Relaxed structures: MoCoNi2

Films of MoCoNi2 with (001) faces were cut to different thicknesses. Each has the bulk's composition, and bare surfaces. Indices refer to the conventional cell of the ordered crystal (Cmcm). On the hexagonal axes of the simpler crystal in which Co and Ni aren't told apart, (001) is of the type {0001}. The in-plane lattice was held at the bulk's, and all atoms relaxed.

MoCoNi2 (Cmcm), relaxed in PBEsol:
{"group": "Cmcm", "cell": {"a": 4.949, "b": 8.82, "c": 4.148}, "sites": [["Co", "4c", 0, 0.3306, 0.25], ["Mo", "4c", 0, 0.1734, 0.75], ["Ni", "8g", 0.2482, 0.4226, 0.75]]}

MoCoNi2 (Cmcm), relaxed in r2SCAN+rVV10:
{"group": "Cmcm", "cell": {"a": 4.945, "b": 8.828, "c": 4.151}, "sites": [["Co", "4c", 0, 0.3307, 0.25], ["Mo", "4c", 0, 0.1742, 0.75], ["Ni", "8g", 0.2479, 0.4234, 0.75]]}

The (001) surface of MoCoNi2 (Cmcm), 4.1 Å film, relaxed in r2SCAN:
8
Lattice="5.0734 0.0035 0 -2.4264 4.3247 0 0 0 15.0741" pbc="T T F"
Ni 0.004 1.418 6.471
Co 2.528 1.418 6.523
Ni -1.215 3.589 6.471
Mo 1.299 3.572 6.707
Mo 1.348 0.756 8.367
Ni 3.862 0.739 8.603
Co 0.119 2.91 8.552
Ni 2.643 2.91 8.603

The (001) surface of MoCoNi2 (Cmcm), 4.1 Å film, relaxed in PBEsol:
8
Lattice="5.0568 0 0 -2.4215 4.3159 0 0 0 15.0741" pbc="T T F"
Ni 0.005 1.417 6.479
Co 2.525 1.417 6.527
Ni -1.209 3.582 6.479
Mo 1.295 3.564 6.7
Mo 1.34 0.752 8.374
Co 0.11 2.899 8.548
Ni 3.845 0.734 8.596
Ni 2.63 2.899 8.596

The (001) surface of MoCoNi2 (Cmcm), 4.1 Å film, relaxed in r2SCAN+rVV10:
8
Lattice="5.0592 0.0038 0 -2.4194 4.3122 0 0 0 15.0741" pbc="T T F"
Ni 0.004 1.415 6.475
Co 2.523 1.415 6.526
Ni -1.21 3.579 6.475
Mo 1.298 3.563 6.699
Mo 1.342 0.753 8.375
Co 0.117 2.9 8.548
Ni 3.849 0.737 8.599
Ni 2.635 2.901 8.599

The (001) surface of MoCoNi2 (Cmcm), 6.2 Å film, relaxed in r2SCAN:
12
Lattice="5.0734 0.0035 0 -2.4264 4.3247 0 0 0 17.1483" pbc="T T F"
Ni 0.009 1.419 6.531
Ni -1.21 3.593 6.531
Co 2.525 1.417 6.575
Mo 1.307 3.576 6.594
Mo 1.331 0.747 8.574
Ni 3.866 0.765 8.574
Co 0.092 2.895 8.574
Ni 2.667 2.901 8.574
Ni 0.009 1.419 10.618
Co 2.525 1.417 10.573
Ni -1.21 3.593 10.618
Mo 1.307 3.576 10.554

The (001) surface of MoCoNi2 (Cmcm), 6.2 Å film, relaxed in PBEsol:
12
Lattice="5.0568 0 0 -2.4215 4.3159 0 0 0 17.1483" pbc="T T F"
Ni 0.01 1.418 6.539
Ni -1.206 3.586 6.539
Co 2.519 1.413 6.58
Mo 1.304 3.569 6.597
Mo 1.319 0.74 8.574
Ni 3.847 0.757 8.574
Co 0.086 2.885 8.574
Ni 2.651 2.888 8.574
Ni 0.01 1.418 10.609
Co 2.519 1.413 10.568
Ni -1.206 3.586 10.609
Mo 1.304 3.569 10.551

The (001) surface of MoCoNi2 (Cmcm), 6.2 Å film, relaxed in r2SCAN+rVV10:
12
Lattice="5.0592 0.0038 0 -2.4194 4.3122 0 0 0 17.1483" pbc="T T F"
Ni 0.008 1.416 6.534
Ni -1.207 3.581 6.534
Co 2.52 1.414 6.577
Mo 1.305 3.567 6.593
Mo 1.326 0.744 8.574
Ni 3.854 0.763 8.574
Co 0.091 2.886 8.574
Ni 2.66 2.892 8.574
Ni 0.008 1.416 10.614
Co 2.52 1.414 10.571
Ni -1.207 3.581 10.614
Mo 1.305 3.567 10.556

The (001) surface of MoCoNi2 (Cmcm), 8.3 Å film, relaxed in r2SCAN:
16
Lattice="5.0734 0.0035 0 -2.4264 4.3247 0 0 0 19.2224" pbc="T T F"
Ni -0.008 1.41 6.531
Ni -1.227 3.583 6.531
Co 2.517 1.412 6.572
Mo 1.289 3.566 6.588
Mo 1.332 0.747 8.513
Ni 3.859 0.758 8.589
Co 0.088 2.892 8.582
Ni 2.658 2.899 8.589
Ni -0.011 1.429 10.633
Co 2.559 1.436 10.64
Ni -1.212 3.571 10.633
Mo 1.315 3.581 10.709
Mo 1.358 0.762 12.635
Ni 3.874 0.745 12.691
Co 0.13 2.916 12.65
Ni 2.655 2.918 12.691

The (001) surface of MoCoNi2 (Cmcm), 8.3 Å film, relaxed in PBEsol:
16
Lattice="5.0568 0 0 -2.4215 4.3159 0 0 0 19.2224" pbc="T T F"
Ni -0.005 1.411 6.542
Ni -1.22 3.577 6.542
Co 2.513 1.41 6.578
Mo 1.288 3.56 6.595
Mo 1.322 0.742 8.516
Ni 3.842 0.749 8.594
Co 0.085 2.885 8.587
Ni 2.642 2.889 8.594
Ni -0.006 1.427 10.628
Co 2.55 1.431 10.636
Ni -1.207 3.567 10.628
Mo 1.313 3.574 10.706
Mo 1.347 0.756 12.628
Co 0.123 2.906 12.644
Ni 3.855 0.739 12.68
Ni 2.64 2.905 12.68

The (001) surface of MoCoNi2 (Cmcm), 8.3 Å film, relaxed in r2SCAN+rVV10:
16
Lattice="5.0592 0.0038 0 -2.4194 4.3122 0 0 0 19.2224" pbc="T T F"
Ni -0.007 1.408 6.538
Ni -1.222 3.572 6.538
Co 2.512 1.41 6.578
Mo 1.288 3.557 6.588
Mo 1.328 0.745 8.52
Ni 3.848 0.756 8.591
Co 0.086 2.883 8.584
Ni 2.651 2.89 8.591
Ni -0.011 1.426 10.631
Co 2.554 1.433 10.638
Ni -1.208 3.56 10.631
Mo 1.312 3.571 10.703
Mo 1.352 0.759 12.634
Co 0.127 2.906 12.645
Ni 3.862 0.743 12.685
Ni 2.647 2.908 12.685
